Relaxed structures from a DFT study of interstitial Ar in LiTaO3 (R3c)

They can include metastable forms and reference structures, such as a clean host or a free molecule. Learned potentials proposed many of the starting structures, and made any amorphous part.

A periodic cell (ArLi38O114Ta38, charge +3, atomic moments summing to 0.9 μB), relaxed in r2SCAN:
191
Lattice="7.706 10.3812 4.6005 12.8434 -1.483 -4.6005 -5.1374 11.8642 -4.6005" pbc="T T T"
Li 7.72 10.385 -9.152
O 8.362 8.967 -7.52
O 6.159 10.527 -7.511
O 8.623 11.692 -7.501
Li 5.136 8.886 -6.866
Li 10.286 8.932 -6.919
Li 7.544 13.246 -6.853
Ta 10.238 5.948 -6.207
Ta 2.569 10.373 -6.168
Ta 7.71 10.392 -6.155
Ta 9.909 14.696 -6.199
O 12.023 15.378 -5.788
O 11.768 18.003 -5.27
O 12.179 3.021 -5.225
O 9.281 4.608 -5.231
O 6.79 5.71 -5.237
O 11.911 5.76 -5.218
O 4.511 7.439 -5.209
O 9.632 7.483 -5.231
O 6.723 9.044 -5.221
O 1.562 9.058 -5.212
O 11.869 9.067 -5.231
O -0.916 10.195 -5.202
O 4.228 10.153 -5.228
O 9.376 10.195 -5.229
O 1.932 11.914 -5.214
O 7.011 11.883 -5.186
O 12.212 11.928 -5.173
O 9.168 13.353 -5.197
O 4.134 13.517 -5.205
O 6.784 14.602 -5.207
O 9.581 16.29 -5.196
O 11.61 14.461 -4.9
Li 2.566 7.417 -4.597
Li 7.713 7.394 -4.649
Li 12.893 7.435 -4.564
Li 5.103 11.84 -4.566
Li -0.004 11.895 -4.57
Li 10.277 2.959 -4.538
Li 10.287 11.845 -4.506
Li 7.656 16.306 -4.514
Li 12.954 16.57 -4.471
Ta 12.766 4.517 -3.951
Ta 10.356 8.927 -3.951
Ta 10.28 -0.032 -3.857
Ta 7.736 4.461 -3.875
Ta -0.002 8.922 -3.876
Ta 5.17 8.909 -3.887
Ta 2.595 13.328 -3.881
Ta -2.587 13.416 -3.87
Ta 10.249 17.777 -3.862
Ta 15.439 17.827 -3.877
Ta 7.628 13.319 -3.804
Ta 12.95 13.206 -3.737
O 8.4 6.026 -2.986
O 8.659 8.784 -2.955
O 0.984 16.504 -2.981
O 11.301 16.461 -2.952
O 8.628 -0.229 -2.918
O 5.777 1.549 -2.896
O 10.89 1.521 -2.907
O 8.707 3.137 -2.902
O 13.682 3.084 -2.874
O 3.552 3.183 -2.85
O 11.173 4.245 -2.936
O 6.071 4.262 -2.932
O 3.184 5.956 -2.922
O 13.462 5.973 -2.902
O 1.019 7.598 -2.924
O 6.184 7.586 -2.929
O 11.265 7.58 -2.923
O -1.65 8.698 -2.92
O 3.502 8.691 -2.943
O 13.779 8.659 -2.903
O 5.779 10.438 -2.918
O 10.935 10.432 -2.92
O 16.088 10.426 -2.891
O 0.638 10.45 -2.907
O 3.561 12.008 -2.909
O 8.69 12.026 -2.878
O -1.566 12.105 -2.894
O 11.224 13.109 -2.883
O 16.307 13.121 -2.917
O 0.921 13.153 -2.923
O 5.989 13.16 -2.891
O 13.504 14.826 -2.901
O 3.18 14.883 -2.908
O 8.324 14.854 -2.908
O 6.12 16.485 -2.9
O 16.408 16.474 -2.916
O 3.471 17.597 -2.92
O 8.611 17.567 -2.915
O 13.769 17.578 -2.938
O 10.899 19.301 -2.911
O 13.877 11.882 -2.847
O -1.932 14.976 -2.835
Li 5.107 5.96 -2.569
Li 0.03 14.84 -2.485
Li 7.726 1.475 -2.263
Li 0.016 5.939 -2.321
Li 10.272 5.904 -2.257
Li 2.57 10.38 -2.277
Li 7.687 10.447 -2.255
Li 10.268 14.816 -2.298
Li 7.705 19.273 -2.253
Li 12.85 10.316 -2.187
Li 5.093 14.848 -2.232
Li 15.42 14.817 -2.244
Li 15.262 6.478 -2.045
Ta 7.857 7.558 -1.711
Ta -0.04 2.959 -1.574
Ta 5.182 2.975 -1.582
Ta 10.285 2.972 -1.573
Ta 12.763 7.421 -1.555
Ta 17.997 7.433 -1.61
Ta 2.58 7.451 -1.632
Ta 10.288 11.843 -1.56
Ta 0.018 11.92 -1.603
Ta 5.123 11.854 -1.551
Ta 2.537 16.335 -1.575
Ta 7.68 16.313 -1.564
Ta 12.852 16.301 -1.578
Ta 5.146 20.795 -1.559
Ta 15.471 11.84 -1.511
Li 2.579 4.445 -0.964
O 6.979 6.006 -0.72
O 1.54 6.108 -0.672
O 4.316 7.193 -0.733
O 1.954 0.084 -0.577
O 4.145 1.724 -0.562
O 1.639 2.78 -0.624
O 6.805 2.769 -0.611
O 9.665 4.508 -0.613
O 4.532 4.553 -0.614
O 11.828 6.081 -0.597
O 9.408 7.242 -0.641
O 14.423 7.218 -0.575
O 1.956 8.94 -0.612
O 7.078 8.922 -0.623
O 17.351 8.94 -0.623
O 12.183 8.972 -0.611
O 4.122 10.535 -0.621
O 9.282 10.521 -0.606
O 14.438 10.533 -0.562
O 19.557 10.524 -0.602
O 6.784 11.642 -0.622
O 1.652 11.687 -0.612
O 11.929 11.662 -0.59
O 17.111 11.659 -0.596
O 4.483 13.388 -0.6
O 9.619 13.376 -0.612
O 14.793 13.381 -0.604
O 1.455 15.048 -0.614
O 6.68 14.992 -0.604
O 11.845 14.977 -0.621
O 4.167 16.09 -0.61
O 9.347 16.103 -0.631
O 7.063 17.849 -0.609
O 1.939 17.873 -0.628
O 4.145 19.458 -0.603
O 1.645 20.542 -0.63
Li 7.867 4.319 0.046
Li 5.129 8.933 0.011
Li 7.685 13.335 0.039
Li 2.621 13.353 0.03
Li 12.876 13.355 0.039
Li 5.141 17.796 0.016
Li 10.285 8.913 0.092
Li 15.411 8.881 0.053
Ta 5.533 5.991 0.388
Ta 10.266 5.955 0.746
Ta 2.558 10.43 0.719
Ta 7.725 10.381 0.725
Ta 12.852 10.384 0.749
Ta 5.121 14.833 0.736
Ta 10.254 14.815 0.668
Ar 3.146 6.225 1.428
O 5.784 7.443 1.614
O 10.916 7.479 1.701
O 3.599 9.105 1.658
O 8.715 9.069 1.707
O 13.836 9.058 1.708
O 6.065 10.167 1.67
O 11.199 10.195 1.708
O 8.34 11.914 1.683
O 6.132 13.506 1.688
O 8.65 14.621 1.714
O 5.773 16.368 1.679
Li 5.151 11.851 2.332
Li 10.263 11.891 2.342
Li 7.728 7.436 2.375

A periodic cell (ArLi16O48Ta16, charge +2), relaxed in r2SCAN:
81
Lattice="5.1374 -8.8982 0 -5.1374 -8.8982 0 -5.1374 -2.9661 -9.201" pbc="T T T"
Li -2.598 -16.254 -9.134
Li -4.992 -11.97 -9.096
Li -2.571 -7.427 -9.119
Ta -7.355 -10.335 -8.717
Ta -5.15 -5.881 -8.451
Ta -5.213 -14.808 -8.448
Ta -2.558 -10.375 -8.397
Ar -4.458 -19.028 -7.467
O -4.131 -16.07 -7.481
O -1.666 -15.013 -7.467
O -4.559 -13.254 -7.496
O -6.74 -11.631 -7.466
O -7.06 -8.849 -7.526
O -4.188 -7.252 -7.452
O -6.815 -15.034 -7.433
O -1.601 -11.703 -7.355
O -4.193 -10.575 -7.419
O -1.939 -8.825 -7.44
O -4.521 -4.396 -7.407
Li -2.683 -13.368 -6.963
Li -5.159 -8.907 -6.852
Li -2.595 -4.361 -6.834
Li -0.221 -8.3 -6.646
Ta -2.559 -16.302 -6.177
Ta -5.137 -11.87 -6.116
Ta -2.697 -7.397 -6.14
Ta -0.157 -12.097 -5.99
O -3.609 -17.625 -5.235
O -6.172 -13.185 -5.173
O -3.496 -12.089 -5.155
O -5.828 -10.342 -5.151
O -6.091 -7.635 -5.174
O -3.534 -3.204 -5.192
O -3.269 -14.809 -5.143
O -1.027 -13.403 -5.063
O -0.604 -10.458 -5.136
O -3.604 -8.746 -5.124
O -1.015 -7.62 -5.137
O -3.261 -5.919 -5.088
Li -2.513 -10.365 -4.621
Li 2.506 -10.433 -4.576
Li -0.091 -5.961 -4.567
Li -0.004 -14.935 -4.401
Ta -5.211 -8.925 -3.862
Ta 0.023 -8.903 -3.874
Ta -2.645 -13.443 -3.823
Ta -2.576 -4.439 -3.823
O -1.644 -9.254 -3.074
Li -2.612 -7.461 -2.959
O -4.283 -13.475 -2.859
O -1.944 -11.86 -2.87
O 1.015 -10.216 -2.872
O -4.586 -7.359 -2.88
O 0.623 -7.356 -2.891
O -1.948 -2.901 -2.883
O -1.642 -17.967 -2.781
O -1.627 -14.663 -2.793
O 0.908 -13.549 -2.848
O -1.575 -5.77 -2.843
O -4.224 -10.167 -2.743
Li 0.008 -11.878 -2.242
Li 2.544 -7.414 -2.157
Li -0.084 -2.925 -2.195
Ta -2.545 -10.505 -1.644
Ta 0.081 -5.856 -1.57
Ta 0.02 -14.808 -1.513
Ta 2.5 -10.403 -1.541
O -2.719 -8.518 -1.234
Li -5.336 -8.915 -0.911
O -0.665 -13.286 -0.553
O 1.509 -11.693 -0.567
O -0.957 -10.558 -0.567
O 1.703 -6.114 -0.58
O -0.956 -1.744 -0.592
O -0.986 -16.125 -0.535
O -3.579 -11.719 -0.548
O 1.973 -8.854 -0.526
O -0.644 -7.291 -0.469
O -3.469 -6.11 -0.542
O -0.656 -4.421 -0.547
O -3.607 -8.873 -0.098

A periodic cell (ArLi16O48Ta16, charge +1, atomic moments summing to 0.9 μB), relaxed in r2SCAN:
81
Lattice="5.1374 -8.8982 0 -5.1374 -8.8982 0 -5.1374 -2.9661 -9.201" pbc="T T T"
Li -0.044 -11.834 -8.733
Ta -5.184 -14.846 -8.539
Ta -7.756 -10.39 -8.491
Ta -2.612 -10.386 -8.55
Ta -5.195 -5.904 -8.514
O -6.844 -15.014 -7.557
O -1.705 -15.037 -7.557
O -4.528 -13.318 -7.552
O -6.78 -11.758 -7.558
O -4.257 -10.632 -7.577
O -1.989 -8.834 -7.592
O -4.199 -7.231 -7.556
O -4.257 -19.479 -7.498
O -4.192 -16.153 -7.533
O -1.591 -11.662 -7.526
O -7.128 -8.865 -7.525
O -4.552 -4.386 -7.507
Li -5.172 -8.914 -7.085
Li -2.567 -13.326 -6.979
Li -0.097 -8.89 -6.905
Li -2.657 -4.463 -6.918
Ta -5.214 -11.899 -6.292
Ta -2.601 -7.389 -6.264
Ta -2.652 -16.305 -6.229
Ta -0.048 -11.84 -6.142
O -5.853 -10.338 -5.359
O -3.261 -14.752 -5.251
O -1.108 -13.168 -5.314
O -3.567 -11.995 -5.25
O -3.587 -8.776 -5.303
O -6.106 -7.605 -5.267
O -0.976 -7.645 -5.314
O -3.629 -17.604 -5.207
O -6.166 -13.205 -5.23
O -0.748 -10.327 -5.223
O -3.274 -5.899 -5.242
O -3.551 -3.148 -5.184
Li -0.079 -14.795 -4.687
Li 2.534 -10.354 -4.56
Li -2.611 -10.345 -4.559
Li -0.058 -5.98 -4.594
Ta -5.151 -8.944 -4.116
Ta -2.719 -13.214 -4.008
Ta -0.106 -8.906 -3.92
Ta -2.586 -4.456 -3.908
O -1.254 -14.281 -3.091
O -1.509 -18.33 -2.988
O -2 -11.771 -2.973
O 0.193 -7.322 -2.971
Ar -2.538 -16.101 -2.85
O -4.226 -13.589 -2.917
O 0.926 -13.544 -2.858
O -4.16 -10.189 -2.949
O 0.971 -10.165 -2.926
O -1.752 -9.128 -2.946
O -4.631 -7.454 -2.897
O -1.692 -5.746 -2.863
O -1.968 -2.994 -2.881
Li -2.61 -7.428 -2.367
Li -0.067 -11.866 -2.317
Li -0.046 -2.96 -2.304
Ta 0.041 -14.849 -1.553
Ta -2.622 -10.378 -1.606
Ta 2.517 -10.394 -1.615
Li -5.228 -8.918 -1.591
Ta -0.093 -5.928 -1.555
O -3.633 -11.704 -0.651
O -0.924 -16.208 -0.575
O -0.705 -13.34 -0.61
O 1.515 -11.731 -0.643
O -0.974 -10.589 -0.646
O -3.371 -8.851 -0.643
O 1.897 -8.891 -0.613
O -1.061 -7.27 -0.58
O -3.477 -6.116 -0.62
O 1.524 -6.106 -0.56
O -0.728 -4.356 -0.649
O -0.933 -1.585 -0.613
Li 2.541 -13.319 -0.018
Li -0.014 -8.905 -0.034
Li 2.499 -4.454 -0.003

A periodic cell (ArLi16O48Ta16, charge +3, atomic moments summing to 0.9 μB), relaxed in r2SCAN:
81
Lattice="5.1374 -8.8982 0 -5.1374 -8.8982 0 -5.1374 -2.9661 -9.201" pbc="T T T"
Li -7.575 -16.312 -9.182
Li -2.565 -16.281 -9.147
Li -4.886 -3.378 -9.149
Ta -7.258 -10.366 -8.736
Ta -5.126 -14.809 -8.499
Ta -5.135 -5.988 -8.464
Ta -2.684 -10.377 -8.295
Ar -4.38 -19.054 -7.553
O -7.028 -8.853 -7.576
O -4.07 -16.088 -7.52
O -6.738 -15.067 -7.509
O -1.623 -15.012 -7.478
O -4.501 -13.217 -7.55
O -6.723 -11.657 -7.452
O -1.903 -8.837 -7.458
O -4.13 -7.254 -7.456
O -4.543 -4.34 -7.498
O -1.579 -11.663 -7.371
O -4.305 -10.506 -7.424
Li -2.652 -13.381 -6.937
Li -7.728 -13.312 -6.941
Li -5.173 -8.847 -6.769
Li -5.283 -17.236 -6.671
Ta -2.548 -16.307 -6.178
Ta -2.607 -7.388 -6.153
Ta -5.114 -11.886 -6.13
Ta -0.103 -12.066 -5.993
O -6.036 -7.676 -5.265
O -3.603 -17.619 -5.246
O -3.186 -14.806 -5.153
O -6.091 -13.227 -5.197
O -3.447 -12.116 -5.196
O -3.544 -8.76 -5.207
O -0.957 -7.617 -5.154
O -3.182 -5.832 -5.21
O -3.483 -3.155 -5.241
O -0.948 -13.391 -5.073
O -5.74 -10.355 -5.143
O -0.607 -10.441 -5.099
Li -5.053 -6.092 -4.659
Li -7.689 -10.361 -4.597
Li 0.019 -5.996 -4.599
Li -2.546 -10.393 -4.546
Ta -5.103 -8.891 -3.887
Ta 0.027 -8.911 -3.86
Ta -2.454 -4.399 -3.909
Ta -2.546 -13.391 -3.815
O -4.398 -7.223 -3.161
O 0.673 -7.311 -2.954
O -1.594 -17.919 -2.886
O -4.204 -13.467 -2.863
O 0.984 -13.428 -2.911
O -1.915 -11.83 -2.89
O -1.61 -9.103 -2.888
O -1.527 -5.714 -2.873
O -1.876 -2.855 -2.944
O -1.558 -14.688 -2.787
O -4.1 -10.144 -2.833
O 1.071 -10.146 -2.847
Li -2.515 -7.39 -2.705
Li -5.117 -11.756 -2.25
Li 2.533 -7.434 -2.336
Li 0.037 -11.781 -2.215
Ta 0.218 -14.71 -1.747
Ta -2.525 -10.392 -1.566
Ta 2.648 -10.357 -1.569
Ta 0.156 -5.845 -1.635
O -0.306 -16.743 -1.014
O -0.484 -13.239 -0.657
O -0.676 -7.398 -0.657
O -3.349 -6.171 -0.696
O 1.642 -11.616 -0.576
O -0.859 -10.577 -0.63
O 1.707 -6.12 -0.559
O -0.845 -1.776 -0.634
O -3.519 -11.676 -0.545
O -3.1 -8.847 -0.504
O 2.121 -8.771 -0.548
O -0.612 -4.459 -0.547
O -1.004 -15.804 -0.36
Li 0.23 -9.076 -0.063

A periodic cell (ArLi16O48Ta16, charge +4), relaxed in HSE06:
81
Lattice="5.1374 -8.8982 0 -5.1374 -8.8982 0 -5.1374 -2.9661 -9.201" pbc="T T T"
Li -7.118 -16.949 -9.064
Li -10.11 -11.82 -9.094
Li -5.059 -11.82 -9.098
Ta -5.074 -14.842 -8.408
Ta -2.564 -10.521 -8.435
Ta -7.645 -10.364 -8.411
Ta -5.296 -6.047 -8.218
O -4.174 -19.534 -7.5
O -1.534 -11.754 -7.451
O -4.193 -10.626 -7.459
O -4.509 -4.463 -7.539
O -4.132 -16.194 -7.412
O -6.693 -15.099 -7.448
O -1.761 -14.948 -7.379
O -4.445 -13.319 -7.432
O -6.663 -11.688 -7.408
O -1.969 -8.914 -7.422
O -7.037 -8.839 -7.423
O -4.232 -7.252 -7.293
Li -0.035 -9.003 -6.972
Li -5.123 -8.977 -6.945
Li -2.587 -4.468 -6.877
Li -2.581 -13.287 -6.703
Ta -5.114 -11.911 -6.174
Ta -2.651 -16.309 -6.138
Ta 0.045 -11.872 -6.139
Ta -2.537 -7.482 -6.114
O -0.561 -10.327 -5.192
O -6.06 -7.571 -5.16
O -0.854 -7.622 -5.182
O -3.147 -5.914 -5.18
O -3.451 -3.248 -5.245
O -3.463 -17.705 -5.115
O -3.171 -14.814 -5.1
O -0.983 -13.154 -5.14
O -6.057 -13.14 -5.054
O -3.486 -12.099 -5.132
O -5.645 -10.381 -5.052
O -3.508 -8.752 -5.064
Li -2.501 -10.436 -4.948
Li -7.603 -10.526 -4.704
Li 0.026 -14.755 -4.543
Li 0.04 -5.892 -4.478
Ta -5.247 -8.759 -3.944
Ta 0.125 -8.801 -3.949
Ta -2.599 -4.522 -3.872
Ta -2.521 -13.333 -3.813
Li -5.311 -12.096 -3.407
O -2.055 -2.879 -2.979
O -1.645 -17.99 -2.883
O -4.158 -13.572 -2.852
O 0.931 -13.587 -2.895
O -1.976 -11.694 -2.865
O -1.601 -8.86 -2.911
O -4.457 -7.371 -2.865
O 0.673 -7.358 -2.867
O -1.528 -14.603 -2.805
O 0.883 -10.218 -2.804
O -1.516 -5.683 -2.808
O -4.226 -10.092 -2.502
Li -0.033 -11.999 -2.268
Li 2.59 -7.364 -2.187
Li -2.541 -7.224 -2.224
O -4.985 -11.059 -1.841
Ta 2.426 -10.409 -1.709
Ta -2.2 -10.076 -1.705
Ta 0.078 -14.884 -1.56
Ta 0.054 -5.913 -1.495
O -0.655 -1.646 -0.789
O -0.437 -13.265 -0.59
O -0.797 -10.546 -0.564
O 2.021 -8.888 -0.577
O -3.422 -6.204 -0.585
O -0.982 -16.053 -0.494
Ar -3.113 -12.202 -0.466
O 1.708 -11.673 -0.507
O -3.082 -8.933 -0.489
O -0.95 -7.231 -0.538
O 1.675 -6.19 -0.539
O -0.571 -4.387 -0.458
Li -2.557 -4.502 -0.163

A periodic cell (ArLi16O48Ta16, charge +3, net moment 1 μB), relaxed in HSE06:
81
Lattice="5.1374 -8.8982 0 -5.1374 -8.8982 0 -5.1374 -2.9661 -9.201" pbc="T T T"
Li -5.134 -3.012 -9.157
Li -2.479 -16.06 -9.096
Ta -5.134 -14.799 -8.486
Ta -2.609 -10.412 -8.501
Ta -5.137 -5.947 -8.546
Ta -7.596 -10.515 -8.353
O -4.104 -16.133 -7.57
O -6.769 -15.056 -7.551
O -4.449 -13.285 -7.562
O -4.287 -10.537 -7.567
O -1.981 -8.863 -7.558
O -4.186 -19.518 -7.52
O -1.624 -15.071 -7.54
O -1.589 -11.666 -7.513
O -7.074 -8.9 -7.514
O -4.152 -7.193 -7.475
O -4.556 -4.415 -7.546
O -6.677 -11.831 -7.44
Li -7.792 -13.434 -7.119
Li -5.131 -17.804 -6.952
Li -2.51 -13.392 -6.934
Li -5.168 -8.811 -6.892
Ta -5.007 -11.762 -6.256
Ta -2.604 -16.324 -6.206
Ta 0.007 -11.854 -6.218
Ta -2.536 -7.435 -6.225
Li -5.118 -5.954 -5.525
O -3.173 -14.774 -5.252
O -5.852 -13.28 -5.275
O -1.017 -13.185 -5.276
O -6.059 -7.639 -5.273
O -0.91 -7.635 -5.262
O -3.147 -5.837 -5.267
O -3.415 -3.211 -5.327
O -3.582 -17.615 -5.231
O -3.43 -12.007 -5.239
O -5.723 -10.356 -5.209
O -0.622 -10.349 -5.227
O -3.564 -8.672 -5.189
Li -2.571 -19.247 -4.603
Li -4.981 -14.976 -4.595
Li -2.543 -10.323 -4.549
Ta -2.187 -4.411 -4.208
Ta -2.641 -13.284 -3.931
Ta -0.026 -8.9 -3.933
Ta -5.149 -8.818 -3.901
Ar 0.577 -13.053 -3.182
O -1.643 -17.985 -2.951
O -4.242 -13.547 -2.957
O 1.029 -10.15 -2.953
O 0.548 -7.342 -2.955
O -1.608 -5.739 -2.984
O -1.951 -2.93 -3.011
O -1.736 -14.703 -2.879
O -1.972 -11.823 -2.909
O -4.156 -10.138 -2.905
O -1.642 -9.15 -2.934
O -4.518 -7.273 -2.877
Li -2.541 -7.43 -2.535
Li 2.373 -7.515 -2.354
Li -0.019 -2.939 -2.302
Li -0.163 -11.309 -2.067
Ta -0.357 -14.949 -1.626
Ta 2.583 -10.37 -1.631
Ta -2.659 -10.345 -1.588
Ta -0.041 -5.926 -1.603
O -3.399 -5.415 -1.19
O 1.495 -11.647 -0.695
O -0.65 -4.384 -0.655
O -0.945 -1.706 -0.654
O -1.104 -16.285 -0.625
O -0.658 -13.374 -0.619
O -3.592 -11.703 -0.634
O -0.993 -10.579 -0.6
O 1.902 -8.863 -0.649
O -3.212 -8.837 -0.573
O -1.113 -7.203 -0.625
O 1.581 -6.166 -0.641
O 1.343 -15.21 -0.346
Li 0.005 -8.935 -0.158
Li 2.554 -4.439 -0.004

A periodic cell (ArLi16O48Ta16, charge +2), relaxed in HSE06:
81
Lattice="5.1374 -8.8982 0 -5.1374 -8.8982 0 -5.1374 -2.9661 -9.201" pbc="T T T"
Li -2.768 -16.42 -9.164
Li -2.539 -7.461 -9.191
Li -5.122 -11.93 -9.116
Ta -5.311 -6.34 -8.785
Ta -5.118 -14.845 -8.497
Ta -7.679 -10.423 -8.466
Ta -2.514 -10.438 -8.481
Ar -3.927 -4.429 -7.7
O -1.64 -15.12 -7.602
O -4.153 -7.278 -7.582
O -4.103 -16.15 -7.517
O -6.746 -15.12 -7.534
O -4.507 -13.331 -7.498
O -6.679 -11.717 -7.482
O -1.49 -11.702 -7.468
O -4.158 -10.639 -7.499
O -7.061 -8.892 -7.514
O -1.923 -8.878 -7.542
O -4.16 -19.454 -7.41
Li -2.462 -13.427 -6.957
Li -5.131 -17.705 -6.911
Li -5.122 -8.946 -6.866
Li -7.138 -13.507 -6.646
Ta -2.556 -16.345 -6.187
Ta -5.05 -11.847 -6.164
Ta -2.561 -7.471 -6.208
Ta 0.017 -11.652 -6.1
O -0.59 -13.576 -5.832
O -3.114 -5.883 -5.277
O -3.574 -17.617 -5.21
O -3.11 -14.753 -5.217
O -6.078 -13.172 -5.177
O -5.756 -10.348 -5.215
O -0.733 -10.218 -5.194
O -3.581 -8.738 -5.231
O -6.058 -7.656 -5.228
O -0.931 -7.636 -5.212
O -3.503 -3.166 -5.178
O -3.483 -12.095 -5.142
Li -5.171 -14.852 -4.681
O -0.935 -12.79 -4.691
Li -7.68 -10.408 -4.602
Li -5.015 -6.049 -4.62
Li -2.622 -10.394 -4.516
Ta -5.15 -8.907 -3.906
Ta -0.023 -8.911 -3.876
Ta -2.545 -4.496 -3.871
Ta -2.697 -13.421 -3.76
O -1.559 -5.856 -2.956
O -1.605 -18.053 -2.869
O -1.612 -14.689 -2.863
O 0.966 -13.631 -2.906
O -4.125 -10.18 -2.909
O 1 -10.227 -2.926
O -1.615 -9.136 -2.869
O -4.526 -7.388 -2.924
O 0.719 -7.394 -2.942
O -1.931 -2.956 -2.92
O -4.311 -13.568 -2.835
O -2.017 -11.861 -2.823
Li -5.144 -11.809 -2.527
Li -0.029 -11.939 -2.384
Li -2.489 -16.374 -2.254
Li -2.629 -7.466 -2.279
Ta 0.003 -14.837 -1.586
Ta -2.568 -10.432 -1.572
Ta 2.534 -10.438 -1.599
Ta 0.011 -6.151 -1.641
O -3.665 -11.775 -0.68
Li -5.184 -8.939 -0.727
O -0.874 -4.641 -0.679
O -1.026 -16.181 -0.648
O -0.617 -13.326 -0.621
O 1.544 -11.742 -0.633
O -0.965 -10.616 -0.564
O -3.235 -8.881 -0.617
O 1.969 -8.911 -0.592
O -1.006 -7.364 -0.614
O -3.527 -6.222 -0.59
O 1.587 -6.196 -0.591
O -0.937 -1.799 -0.609

A periodic cell (ArLi16O48Ta16, charge +1, net moment 1 μB), relaxed in HSE06:
81
Lattice="5.1374 -8.8982 0 -5.1374 -8.8982 0 -5.1374 -2.9661 -9.201" pbc="T T T"
Li -5.141 -11.929 -8.748
Ta -5.133 -14.87 -8.541
Ta -7.687 -10.451 -8.519
Ta -2.574 -10.464 -8.512
Ta -5.123 -5.992 -8.513
O -4.179 -19.584 -7.553
O -4.109 -16.162 -7.576
O -6.796 -15.127 -7.608
O -7.053 -8.907 -7.568
O -1.943 -8.924 -7.556
O -1.62 -15.073 -7.54
O -4.549 -13.355 -7.511
O -1.559 -11.759 -7.543
O -6.692 -11.738 -7.504
O -4.204 -10.669 -7.513
O -4.177 -7.355 -7.55
O -4.495 -4.486 -7.514
Li -5.095 -17.85 -7.19
Li -7.677 -13.424 -6.928
Li -2.615 -13.374 -6.919
Li -5.162 -9.009 -6.896
Ta -2.536 -16.346 -6.256
Ta -2.652 -7.464 -6.299
Ta 0.018 -11.954 -6.226
Ta -5.139 -11.925 -6.139
O -3.601 -17.672 -5.349
O -3.214 -14.863 -5.255
O -3.49 -12.162 -5.268
O -0.641 -10.364 -5.294
O -0.933 -7.539 -5.316
O -3.179 -5.927 -5.33
O -6.123 -13.256 -5.208
O -1.004 -13.213 -5.212
O -5.787 -10.402 -5.206
O -3.548 -8.766 -5.222
O -6.076 -7.68 -5.236
O -3.501 -3.252 -5.234
Li -5.109 -14.818 -4.566
Li -2.588 -10.492 -4.591
Li -5.104 -5.977 -4.583
Li -2.575 -1.53 -4.633
Ta -0.096 -8.798 -4.212
Ta -2.585 -13.457 -3.924
Ta -5.134 -8.944 -3.886
Ta -2.541 -4.557 -3.92
O 1.056 -13.983 -3.008
O -4.25 -13.707 -2.977
O 1.25 -9.893 -3.018
O 0.597 -7.467 -2.958
O -1.615 -18.045 -2.882
O -1.553 -14.696 -2.912
O -2.319 -11.887 -2.941
Ar 0.109 -11.738 -2.872
O -4.162 -10.217 -2.88
O -1.517 -9.22 -2.945
O -4.511 -7.508 -2.866
O -1.535 -5.852 -2.943
O -1.998 -2.995 -2.897
Li -5.069 -11.95 -2.377
Li -2.583 -7.47 -2.323
Li 2.569 -7.465 -2.329
Ta 0.009 -14.907 -1.579
Ta -2.578 -10.445 -1.585
Li 0.031 -8.943 -1.624
Ta 0.004 -5.979 -1.61
Ta 2.687 -10.457 -1.544
O -3.203 -8.893 -0.656
O -0.942 -7.394 -0.657
O -0.632 -4.45 -0.65
O -1.017 -16.228 -0.629
O -0.593 -13.387 -0.609
O -3.54 -11.746 -0.573
O -0.922 -10.522 -0.592
O 1.855 -8.935 -0.625
O -3.489 -6.209 -0.601
O 1.637 -6.217 -0.648
O -0.841 -1.704 -0.616
O 1.653 -11.683 -0.544
Li -2.516 -13.428 -0.054
Li -5.092 -8.908 -0.028
Li -2.584 -4.51 -0.017

A periodic cell (ArLi16O48Ta16), relaxed in HSE06:
81
Lattice="5.1374 -8.8982 0 -5.1374 -8.8982 0 -5.1374 -2.9661 -9.201" pbc="T T T"
Li -5.138 -11.925 -8.742
Ta -5.124 -14.867 -8.549
Ta -2.579 -10.455 -8.516
Ta -7.692 -10.444 -8.514
Ta -5.122 -5.986 -8.538
O -4.093 -16.156 -7.581
O -6.773 -15.118 -7.596
O -7.035 -8.908 -7.568
O -1.936 -8.921 -7.562
O -4.147 -7.311 -7.551
O -4.179 -19.571 -7.541
O -1.623 -15.067 -7.544
O -4.54 -13.35 -7.518
O -6.694 -11.742 -7.503
O -1.563 -11.748 -7.547
O -4.207 -10.658 -7.51
O -4.509 -4.464 -7.541
Li -5.092 -17.83 -7.121
Li -2.608 -13.362 -6.931
Li -5.128 -8.971 -6.889
Li -2.553 -4.538 -6.934
Ta -2.52 -16.335 -6.266
Ta -2.582 -7.473 -6.263
Ta 0.013 -11.954 -6.227
Ta -5.145 -11.922 -6.139
O -3.572 -17.683 -5.379
O -3.484 -12.163 -5.291
O -0.638 -10.386 -5.282
O -0.916 -7.611 -5.289
O -3.167 -5.921 -5.338
O -3.225 -14.875 -5.244
O -6.107 -13.267 -5.211
O -1.021 -13.231 -5.243
O -5.787 -10.404 -5.204
O -3.543 -8.77 -5.24
O -6.061 -7.665 -5.244
O -3.501 -3.261 -5.244
Li -2.578 -10.467 -4.594
Li -5.096 -5.974 -4.602
Li 0.01 -5.979 -4.553
Li -2.578 -1.528 -4.597
Ta 0.029 -8.902 -4.126
Ta -2.601 -13.45 -3.93
Ta -5.125 -8.934 -3.883
Ta -2.538 -4.558 -3.928
O -4.257 -13.691 -2.978
O -2.398 -11.871 -2.96
O 1.234 -9.845 -2.99
O -4.03 -5.149 -2.996
O -1.56 -18.017 -2.869
O -1.544 -14.68 -2.918
Ar 0.008 -11.914 -2.867
O -4.164 -10.203 -2.879
O -1.518 -9.225 -2.925
O -4.492 -7.512 -2.856
O 0.569 -7.411 -2.948
O -1.523 -5.835 -2.94
O -2.011 -2.981 -2.932
Li -5.094 -11.92 -2.359
Li 2.548 -7.474 -2.355
Li -2.564 -7.467 -2.35
Ta 0.005 -14.914 -1.573
Ta -2.567 -10.425 -1.601
Ta 2.601 -10.427 -1.612
Li 0.026 -8.941 -1.605
Ta 0.009 -5.981 -1.617
O -0.947 -7.387 -0.65
O -0.639 -4.448 -0.652
O -1.016 -16.241 -0.637
O -0.605 -13.418 -0.572
O -3.541 -11.73 -0.581
O 1.624 -11.682 -0.574
O -0.926 -10.521 -0.585
O -3.21 -8.89 -0.649
O 1.836 -8.916 -0.609
O -3.493 -6.204 -0.585
O 1.645 -6.2 -0.644
O -0.899 -1.726 -0.647
Li -5.117 -8.948 -0.053
Li -2.531 -13.411 -0.011
Li -2.585 -4.489 -0.037
